Tetragonal CrCuInAl from first principles

This crystal was modelled from MnCuInAl (P4mm; itself made from Al2MnCu by substitution) by replacing Mn by Cr.

Method
The geometry is from PBE (VASP, 500 eV cutoff) under symmetry constraints. Single-point runs followed with LDA (GPAW). Values from the machine-learned potential PET-OMat-S follow a separate relaxation.

Computing times, on virtual CPUs of a shared server
Method | k-points | One run
PBE (VASP) | 12×12×5 | not given
LDA (GPAW) | 12×12×5 | 3 min on 2 CPUs
PET-OMat-S | n/a | under 1 s on 1 CPU
One run is the wall time to compute the 4-atom cell from scratch, at fixed geometry with those k-points, plus any analysis of its bands, orbitals and charges, which differs between methods.

The density of states is a broadened average over interpolated bands, and can be 20% or more from the value at the Fermi level itself. The Fermi velocity is from interpolated bands, which at times puts it 10 to 20% too low. Bulk CrCuInAl was computed with parallel spins. At its relaxed geometry under PBE, the lower of two antiparallel starts ends about 25 meV per magnetic atom lower, so the moment, gap and stability given are not the ground state's.

Structure
data_CrCuInAl
_symmetry_space_group_name_H-M 'P4mm'
_symmetry_Int_Tables_number 99
_cell_length_a 3.017
_cell_length_b 3.017
_cell_length_c 6.845
_cell_angle_alpha 90
_cell_angle_beta 90
_cell_angle_gamma 90
loop_
_atom_site_label
_atom_site_fract_x
_atom_site_fract_y
_atom_site_fract_z
Al1 0 0 0.7512
Cr1 0.5 0.5 0.5313
Cu1 0.5 0.5 0.9675
In1 0 0 0.25

Properties
Property | PBE | PET-OMat-S | LDA
Formation energy (eV/atom) | 0.086 | 0.074 | n/a
Spin moment per atom (μB) | 0.62 | n/a | 0.57
Volume per atom (Å³) | 15.57 | 15.40 | n/a
Bulk modulus (GPa) | n/a | 97 | n/a
Density of states at E_F (states/eV per atom) | 0.46 | n/a | 0.56
Mean Fermi velocity (10⁵ m/s) | 4.3 | n/a | 3.6

It has no band gap in PBE.

Stability
At 0 K, PET-OMat-S finds no imaginary vibration in a supercell of 16 atoms. In PBE it is unstable against its elements.